Relaxed structures: HgPtAs

In HgPtAs at 1.5 GPa, every As atom was replaced by P, Sb or Bi. Each began in the structure of HgPtAs, and the atoms and the lattice relaxed at 1.5 GPa within its symmetry.

HgPtP (P4/nmm), at 1.5 GPa, relaxed in PBE:
{"group": "P4/nmm", "origin": 2, "cell": {"a": 3.765, "c": 7.695}, "sites": [["Hg", "2a", 0.25, 0.75, 0], ["P", "2c", 0.25, 0.25, 0.3731], ["Pt", "2c", 0.25, 0.25, 0.674]]}

HgPtSb (P4/nmm), at 1.5 GPa, relaxed in PBE:
{"group": "P4/nmm", "origin": 2, "cell": {"a": 4.017, "c": 7.813}, "sites": [["Hg", "2a", 0.25, 0.75, 0], ["Pt", "2c", 0.25, 0.25, 0.7066], ["Sb", "2c", 0.25, 0.25, 0.3654]]}

HgPtBi (P4/nmm), at 1.5 GPa, relaxed in PBE:
{"group": "P4/nmm", "origin": 2, "cell": {"a": 4.132, "c": 7.797}, "sites": [["Bi", "2c", 0.25, 0.25, 0.3637], ["Hg", "2a", 0.25, 0.75, 0], ["Pt", "2c", 0.25, 0.25, 0.7242]]}
